Relaxed structures: Cu2ZnGeTe4

Biaxial strain was applied to Cu2ZnGeTe4 in the (110) plane. Positive strain is tensile. The atoms and the rest of the lattice relaxed, so that the only stress is the imposed one.

Cu2ZnGeTe4 (I-4), -0.5% biaxial strain in the (110) plane, relaxed in r2SCAN (our DFT code):
{"group": "C2", "cell": {"a": 8.475, "b": 11.931, "c": 6.018, "beta": 134.75}, "sites": [["Cu", "2a", 0, 0.9995, 0], ["Cu", "2b", 0, 0.2498, 0.5], ["Ge", "2b", 0, 0.7497, 0.5], ["Te", "4c", 0.2394, 0.1241, 0.9906], ["Te", "4c", 0.2488, 0.8767, 0.4882], ["Zn", "2a", 0, 0.4995, 0]]}

Cu2ZnGeTe4 (I-4), -0.5% biaxial strain in the (110) plane, relaxed in PBEsol (our DFT code):
{"group": "C2", "cell": {"a": 8.409, "b": 11.845, "c": 5.972, "beta": 134.74}, "sites": [["Cu", "2a", 0, 0.9995, 0], ["Cu", "2b", 0, 0.2498, 0.5], ["Ge", "2b", 0, 0.7496, 0.5], ["Te", "4c", 0.2365, 0.1235, 0.9859], ["Te", "4c", 0.2496, 0.3773, 0.5131], ["Zn", "2a", 0, 0.4995, 0]]}

Cu2ZnGeTe4 (I-4), -0.5% biaxial strain in the (110) plane, relaxed in BEEF-vdW (VASP):
{"group": "C2", "cell": {"a": 8.648, "b": 12.168, "c": 6.141, "beta": 134.75}, "sites": [["Cu", "2a", 0, 0.9995, 0], ["Cu", "2b", 0, 0.2498, 0.5], ["Ge", "2b", 0, 0.7497, 0.5], ["Te", "4c", 0.2396, 0.1241, 0.991], ["Te", "4c", 0.2487, 0.8767, 0.4883], ["Zn", "2a", 0, 0.4996, 0]]}

Cu2ZnGeTe4 (I-4), -0.5% biaxial strain in the (110) plane, relaxed in HSE06 (our DFT code):
{"group": "C2", "cell": {"a": 8.521, "b": 11.951, "c": 6.051, "beta": 134.76}, "sites": [["Cu", "2a", 0, 0.9995, 0], ["Cu", "2b", 0, 0.2497, 0.5], ["Ge", "2b", 0, 0.7497, 0.5], ["Te", "4c", 0.244, 0.125, 0.9982], ["Te", "4c", 0.2461, 0.8757, 0.4899], ["Zn", "2a", 0, 0.4996, 0]]}

Cu2ZnGeTe4 (I-4), -0.5% biaxial strain in the (110) plane, relaxed in HISS (our DFT code):
{"group": "C2", "cell": {"a": 8.487, "b": 11.884, "c": 6.026, "beta": 134.76}, "sites": [["Cu", "2a", 0, 0.9994, 0], ["Cu", "2b", 0, 0.2497, 0.5], ["Ge", "2b", 0, 0.7498, 0.5], ["Te", "4c", 0.2455, 0.8755, 0.4916], ["Te", "4c", 0.2463, 0.1252, 0.0012], ["Zn", "2a", 0, 0.4996, 0]]}

Cu2ZnGeTe4 (I-4), +0.5% biaxial strain in the (110) plane, relaxed in r2SCAN (our DFT code):
{"group": "C2", "cell": {"a": 8.489, "b": 12.051, "c": 6.027, "beta": 134.76}, "sites": [["Cu", "2a", 0, 0.0005, 0], ["Cu", "2b", 0, 0.7502, 0.5], ["Ge", "2b", 0, 0.2503, 0.5], ["Te", "4c", 0.2394, 0.8758, 0.9907], ["Te", "4c", 0.2487, 0.1235, 0.4881], ["Zn", "2a", 0, 0.5004, 0]]}

Cu2ZnGeTe4 (I-4), +0.5% biaxial strain in the (110) plane, relaxed in PBEsol (our DFT code):
{"group": "C2", "cell": {"a": 8.417, "b": 11.964, "c": 5.978, "beta": 134.73}, "sites": [["Cu", "2a", 0, 0.0005, 0], ["Cu", "2b", 0, 0.7502, 0.5], ["Ge", "2b", 0, 0.2504, 0.5], ["Te", "4c", 0.2363, 0.8764, 0.9858], ["Te", "4c", 0.2497, 0.6228, 0.5133], ["Zn", "2a", 0, 0.5006, 0]]}

Cu2ZnGeTe4 (I-4), +0.5% biaxial strain in the (110) plane, relaxed in BEEF-vdW (VASP):
{"group": "C2", "cell": {"a": 8.66, "b": 12.29, "c": 6.149, "beta": 134.75}, "sites": [["Cu", "2a", 0, 0.0006, 0], ["Cu", "2b", 0, 0.7502, 0.5], ["Ge", "2b", 0, 0.2503, 0.5], ["Te", "4c", 0.2396, 0.8758, 0.991], ["Te", "4c", 0.2486, 0.1235, 0.4882], ["Zn", "2a", 0, 0.5004, 0]]}

Cu2ZnGeTe4 (I-4), +1% biaxial strain in the (110) plane, relaxed in r2SCAN (our DFT code):
{"group": "C2", "cell": {"a": 8.461, "b": 12.111, "c": 6.032, "beta": 134.51}, "sites": [["Cu", "2a", 0, 0.0009, 0], ["Cu", "2b", 0, 0.7504, 0.5], ["Ge", "2b", 0, 0.2506, 0.5], ["Te", "4c", 0.2395, 0.8754, 0.9909], ["Te", "4c", 0.2487, 0.1232, 0.488], ["Zn", "2a", 0, 0.5008, 0]]}

Cu2ZnGeTe4 (I-4), +1% biaxial strain in the (110) plane, relaxed in PBEsol (our DFT code):
{"group": "C2", "cell": {"a": 8.386, "b": 12.023, "c": 5.981, "beta": 134.48}, "sites": [["Cu", "2a", 0, 0.001, 0], ["Cu", "2b", 0, 0.7505, 0.5], ["Ge", "2b", 0, 0.2507, 0.5], ["Te", "4c", 0.2362, 0.8759, 0.9857], ["Te", "4c", 0.2497, 0.6225, 0.5135], ["Zn", "2a", 0, 0.501, 0]]}

Cu2ZnGeTe4 (I-4), +1% biaxial strain in the (110) plane, relaxed in BEEF-vdW (VASP):
{"group": "C2", "cell": {"a": 8.63, "b": 12.351, "c": 6.154, "beta": 134.5}, "sites": [["Cu", "2a", 0, 0.0012, 0], ["Cu", "2b", 0, 0.7504, 0.5], ["Ge", "2b", 0, 0.2506, 0.5], ["Te", "4c", 0.2395, 0.8754, 0.9913], ["Te", "4c", 0.2487, 0.1232, 0.4883], ["Zn", "2a", 0, 0.5007, 0]]}

Cu2ZnGeTe4 (I-4), +1% biaxial strain in the (110) plane, relaxed in HSE06 (our DFT code):
{"group": "C2", "cell": {"a": 8.51, "b": 12.131, "c": 6.066, "beta": 134.52}, "sites": [["Cu", "2a", 0, 0.0011, 0], ["Cu", "2b", 0, 0.7505, 0.5], ["Ge", "2b", 0, 0.2504, 0.5], ["Te", "4c", 0.2445, 0.8744, 0.9994], ["Te", "4c", 0.2461, 0.1242, 0.4902], ["Zn", "2a", 0, 0.5007, 0]]}

Cu2ZnGeTe4 (I-4), +1% biaxial strain in the (110) plane, relaxed in HISS (our DFT code):
{"group": "C2", "cell": {"a": 8.477, "b": 12.063, "c": 6.042, "beta": 134.53}, "sites": [["Cu", "2a", 0, 0.0011, 0], ["Cu", "2b", 0, 0.7504, 0.5], ["Ge", "2b", 0, 0.2505, 0.5], ["Te", "4c", 0.2454, 0.1245, 0.4919], ["Te", "4c", 0.2469, 0.8742, 0.0023], ["Zn", "2a", 0, 0.5007, 0]]}

Cu2ZnGeTe4 (I-4), +1% biaxial strain in the (110) plane, relaxed in LDA (CP2K):
{"group": "C2", "cell": {"a": 8.357, "b": 11.965, "c": 5.96, "beta": 134.48}, "sites": [["Cu", "2a", 0, 0.0009, 0], ["Cu", "2b", 0, 0.7505, 0.5], ["Ge", "2b", 0, 0.2507, 0.5], ["Te", "4c", 0.2376, 0.8759, 0.9871], ["Te", "4c", 0.2498, 0.6225, 0.5122], ["Zn", "2a", 0, 0.501, 0]]}

Cu2ZnGeTe4 (I-4), +1% biaxial strain in the (110) plane, other dimensions held, relaxed in r2SCAN (our DFT code):
{"group": "C2", "cell": {"a": 8.517, "b": 12.111, "c": 6.053, "beta": 134.71}, "sites": [["Cu", "2a", 0, 0.9995, 0], ["Cu", "2b", 0, 0.7498, 0.5], ["Ge", "2b", 0, 0.2496, 0.5], ["Te", "4c", 0.2395, 0.8765, 0.4881], ["Te", "4c", 0.2485, 0.1243, 0.0089], ["Zn", "2a", 0, 0.4995, 0]]}

Cu2ZnGeTe4 (I-4), +1% biaxial strain in the (110) plane, other dimensions held, relaxed in PBEsol (our DFT code):
{"group": "C2", "cell": {"a": 8.451, "b": 12.023, "c": 6.006, "beta": 134.71}, "sites": [["Cu", "2a", 0, 0.0005, 0], ["Cu", "2b", 0, 0.7502, 0.5], ["Ge", "2b", 0, 0.2504, 0.5], ["Te", "4c", 0.2363, 0.8763, 0.986], ["Te", "4c", 0.2498, 0.6228, 0.5134], ["Zn", "2a", 0, 0.5006, 0]]}

Cu2ZnGeTe4 (I-4), +1% biaxial strain in the (110) plane, other dimensions held, relaxed in BEEF-vdW (VASP):
{"group": "C2", "cell": {"a": 8.691, "b": 12.351, "c": 6.177, "beta": 134.71}, "sites": [["Cu", "2a", 0, 0.9993, 0], ["Cu", "2b", 0, 0.7498, 0.5], ["Ge", "2b", 0, 0.2496, 0.5], ["Te", "4c", 0.2398, 0.8765, 0.4883], ["Te", "4c", 0.2483, 0.1243, 0.0086], ["Zn", "2a", 0, 0.4996, 0]]}

Cu2ZnGeTe4 (I-4), +1% biaxial strain in the (110) plane, other dimensions held, relaxed in HSE06 (our DFT code):
{"group": "C2", "cell": {"a": 8.564, "b": 12.131, "c": 6.086, "beta": 134.71}, "sites": [["Cu", "2a", 0, 0.0006, 0], ["Cu", "2b", 0, 0.7503, 0.5], ["Ge", "2b", 0, 0.2503, 0.5], ["Te", "4c", 0.2447, 0.8747, 0.9995], ["Te", "4c", 0.2457, 0.1245, 0.4902], ["Zn", "2a", 0, 0.5004, 0]]}

Cu2ZnGeTe4 (I-4), +1% biaxial strain in the (110) plane, other dimensions held, relaxed in HISS (our DFT code):
{"group": "C2", "cell": {"a": 8.53, "b": 12.063, "c": 6.062, "beta": 134.71}, "sites": [["Cu", "2a", 0, 0.0006, 0], ["Cu", "2b", 0, 0.7502, 0.5], ["Ge", "2b", 0, 0.2503, 0.5], ["Te", "4c", 0.2451, 0.1247, 0.4919], ["Te", "4c", 0.2471, 0.8745, 0.0025], ["Zn", "2a", 0, 0.5005, 0]]}
